Tetragonal Ti2TaMo3 from first principles

The starting structure is that of Ti (Fm-3m), with 1/2 of the Ti replaced by Mo and 1/6 of the Ti replaced by Ta in one ordered arrangement.

We optimised the atoms and lattice with plane-wave PBEsol in our DFT code, keeping the symmetry. For comparison we relaxed it with the hybrid HSE06 (our DFT code).

Computing times, on virtual CPUs of a shared AMD EPYC server
Method | k-points | One run
PBEsol (our DFT code) | 12×12×4 | 42 s on 1 CPU
r2SCAN (our DFT code) | 12×12×4 | 61 s on 1 CPU
TM (VASP) | 12×12×4 | not given
HSEsol (our DFT code) | 10×10×3 | 53 s on 4 CPUs
HSE06 (our DFT code) | 10×10×3 | 62 s on 4 CPUs
PBEsol+DMFT (w2dynamics) | 14×14×4 | not given
One run is the wall time to compute the 6-atom cell from scratch, at fixed geometry with those k-points, plus any analysis of its bands, orbitals and charges, which differs between methods. DMFT's k-points and times are for primitive cells, which can have fewer atoms, and one run covers its bands and all the iterations of its loop.

PBEsol: This metal's shear constants change too much with the k-mesh or smearing to give. The plasma energy is the unscreened one, from the bands' slopes on the Fermi surface, which was sampled on a fine grid of its own, and not on the k-mesh. It is not the plasmon's energy, which is shifted by transitions between bands. Among metals that have been measured, Drude fits to optical data mostly come within 10% of such values for simple and noble metals. They are up to about 40% lower for transition metals and their compounds, and lower still for strongly correlated ones. The mean over directions is a root mean square, and can be far from the value in any one direction: here the values in the basal plane and along c differ by a factor of up to 1.7. Spin-orbit coupling can matter with Ta: in tests on metals with 5d elements, it lowered the plasma energy by 5% typically and 17% at most. The product ρλ of resistivity and mean free path follows from the Fermi surface alone, which was sampled on a fine grid of its own, and not on the k-mesh. It assumes one mean free path λ for all electrons, and gives neither ρ nor λ by itself. The smaller it is, the less resistivity a thin film's or wire's surfaces add. As a guide to real films it is rough: among metals that have been measured, fits to resistivity against thickness match it for some, and are larger for most, at times tenfold. The mean over directions is a harmonic one, and can be far from the value in any one direction: here the values in the basal plane and along c differ by a factor of up to 2.8. Spin-orbit coupling can matter with Ta: in tests on W and Pt, it raised ρλ by 10 to 25%. HSE06 tends to make a metal's bands too wide and its moments too large, so a GGA is often nearer to measurement.

The crystal is tetragonal (P4mm). Its primitive cell in POSCAR format:
Ti2TaMo3
1.0
3.1445 0 0
0 3.1445 0
0 0 9.5764
Ti Mo Ta
2 3 1
Direct
0.5 0.5 0.1671
0 0 0.6753
0 0 0.9938
0 0 0.3312
0.5 0.5 0.8418
0.5 0.5 0.4909

At 0 K, PBEsol finds an imaginary vibration in a supercell of 300 atoms, which may only come from too few k-points.

Property | PBEsol | HSE06
Formation energy (eV/atom) | −0.112 | −0.078
Volume per atom (Å³) | 15.78 | 16.09
Drude plasma energy (mean over directions), in eV | 5.66 | n/a
Resistivity times mean free path, ρλ (mean over directions), in 10⁻¹⁶ Ω m² | 6.88 | n/a

It has no band gap in PBEsol, and the states at the Fermi level are mainly Mo d and Ti d. It has none in HSEsol or HSE06 either. Dynamical mean-field theory (PBEsol+DMFT in w2dynamics; U = 3.2 eV and J = 0.53 eV on Mo d; U = 3.7 eV and J = 0.57 eV on Ti d) describes the paramagnet at 600 K. Such results depend on U and J. The paramagnet is a Fermi liquid. It has a mass enhancement of 1.1 and no large unscreened d moment.